Relaxed structures: AgCu4AuSn2

In AgCu4AuSn2, one Ag atom in 4 was replaced by Mg or Zn. All runs used one cell of 32 atoms, in which the atoms and the lattice relaxed.

AgCu4AuSn2 (Amm2), relaxed in r2SCAN:
{"group": "Amm2", "cell": {"a": 4.403, "b": 5.91, "c": 9.663}, "sites": [["Ag", "2b", 0.5, 0, 0.16], ["Au", "2a", 0, 0, 0.84], ["Cu", "4d", 0, 0.2346, 0.0795], ["Cu", "4e", 0.5, 0.2389, 0.921], ["Sn", "2a", 0, 0, 0.3443], ["Sn", "2b", 0.5, 0, 0.6547]]}

AgCu4AuSn2 (Amm2), relaxed in PBEsol:
{"group": "Amm2", "cell": {"a": 4.387, "b": 5.872, "c": 9.562}, "sites": [["Ag", "2b", 0.5, 0, 0.1624], ["Au", "2a", 0, 0, 0.8377], ["Cu", "4d", 0, 0.2317, 0.0802], ["Cu", "4e", 0.5, 0.2349, 0.9205], ["Sn", "2a", 0, 0, 0.3455], ["Sn", "2b", 0.5, 0, 0.653]]}

Mg substituting for Ag in AgCu4AuSn2 (Amm2), 1 in 4, relaxed in r2SCAN:
{"group": "Cmm2", "cell": {"a": 8.75, "b": 11.85, "c": 9.739}, "sites": [["Ag", "2a", 0, 0, 0.8493], ["Ag", "4e", 0, 0.2491, 0.3559], ["Au", "4c", 0.25, 0.25, 0.6431], ["Au", "4d", 0.2363, 0.5, 0.1381], ["Cu", "4e", 0, 0.116, 0.5786], ["Cu", "4e", 0, 0.1224, 0.0811], ["Cu", "4e", 0, 0.3556, 0.0817], ["Cu", "4e", 0, 0.3792, 0.5828], ["Cu", "8f", 0.2489, 0.1315, 0.918], ["Cu", "8f", 0.2496, 0.1198, 0.4196], ["Mg", "2b", 0, 0.5, 0.875], ["Sn", "2a", 0, 0, 0.3293], ["Sn", "2b", 0, 0.5, 0.3388], ["Sn", "4c", 0.25, 0.25, 0.1676], ["Sn", "4d", 0.2472, 0.5, 0.6656], ["Sn", "4e", 0, 0.2479, 0.8342]]}

Mg substituting for Ag in AgCu4AuSn2 (Amm2), 1 in 4, relaxed in PBEsol:
{"group": "Cmm2", "cell": {"a": 8.776, "b": 11.739, "c": 9.587}, "sites": [["Ag", "2a", 0, 0, 0.8407], ["Ag", "4e", 0, 0.2499, 0.3417], ["Au", "4c", 0.25, 0.25, 0.6585], ["Au", "4d", 0.2442, 0.5, 0.1556], ["Cu", "4e", 0, 0.1183, 0.0815], ["Cu", "4e", 0, 0.1277, 0.5781], ["Cu", "4e", 0, 0.37, 0.5815], ["Cu", "4e", 0, 0.372, 0.0817], ["Cu", "8f", 0.2494, 0.1184, 0.9177], ["Cu", "8f", 0.2498, 0.1319, 0.419], ["Mg", "2b", 0, 0.5, 0.8544], ["Sn", "2a", 0, 0, 0.3401], ["Sn", "2b", 0, 0.5, 0.3459], ["Sn", "4c", 0.25, 0.25, 0.1575], ["Sn", "4d", 0.2499, 0, 0.6556], ["Sn", "4e", 0, 0.2476, 0.8444]]}

Zn substituting for Ag in AgCu4AuSn2 (Amm2), 1 in 4, relaxed in r2SCAN:
{"group": "Cmm2", "cell": {"a": 8.758, "b": 11.827, "c": 9.671}, "sites": [["Ag", "2a", 0, 0, 0.8377], ["Ag", "4e", 0, 0.249, 0.3381], ["Au", "4c", 0.25, 0.25, 0.6611], ["Au", "4d", 0.2498, 0.5, 0.1632], ["Cu", "4e", 0, 0.1179, 0.0778], ["Cu", "4e", 0, 0.1273, 0.5786], ["Cu", "4e", 0, 0.366, 0.5783], ["Cu", "4e", 0, 0.3817, 0.0759], ["Cu", "8f", 0.2441, 0.3883, 0.9182], ["Cu", "8f", 0.2494, 0.3667, 0.4213], ["Sn", "2a", 0, 0, 0.345], ["Sn", "2b", 0, 0.5, 0.3463], ["Sn", "4c", 0.25, 0.25, 0.1521], ["Sn", "4d", 0.2434, 0.5, 0.6581], ["Sn", "4e", 0, 0.2479, 0.8462], ["Zn", "2b", 0, 0.5, 0.8543]]}

Zn substituting for Ag in AgCu4AuSn2 (Amm2), 1 in 4, relaxed in PBEsol:
{"group": "Cmm2", "cell": {"a": 8.734, "b": 11.745, "c": 9.566}, "sites": [["Ag", "2a", 0, 0, 0.8366], ["Ag", "4e", 0, 0.2493, 0.3364], ["Au", "4c", 0.25, 0.25, 0.6624], ["Au", "4d", 0.2496, 0.5, 0.1641], ["Cu", "4e", 0, 0.1167, 0.079], ["Cu", "4e", 0, 0.1295, 0.5791], ["Cu", "4e", 0, 0.3652, 0.5792], ["Cu", "4e", 0, 0.3824, 0.0769], ["Cu", "8f", 0.2444, 0.3883, 0.9176], ["Cu", "8f", 0.2496, 0.3658, 0.4201], ["Sn", "2a", 0, 0, 0.3464], ["Sn", "2b", 0, 0.5, 0.3476], ["Sn", "4c", 0.25, 0.25, 0.1518], ["Sn", "4d", 0.2442, 0.5, 0.6568], ["Sn", "4e", 0, 0.2478, 0.847], ["Zn", "2b", 0, 0.5, 0.8528]]}
